Relaxed structures: LaYGa2S6

In LaYGa2S6, every Y atom was replaced by Al, In, Lu or Bi. Each began in the structure of LaYGa2S6, and the atoms and the lattice relaxed within its symmetry.

LaBiGa2S6 (P4/mmm), held on the lattice of LaYGa2S6, relaxed in PBEsol (GPAW):
{"group": "P4/mmm", "cell": {"a": 4.677, "c": 9.332}, "sites": [["Bi", "1d", 0.5, 0.5, 0.5], ["Ga", "2g", 0, 0, 0.2503], ["La", "1c", 0.5, 0.5, 0], ["S", "1a", 0, 0, 0], ["S", "1b", 0, 0, 0.5], ["S", "4i", 0, 0.5, 0.2522]]}
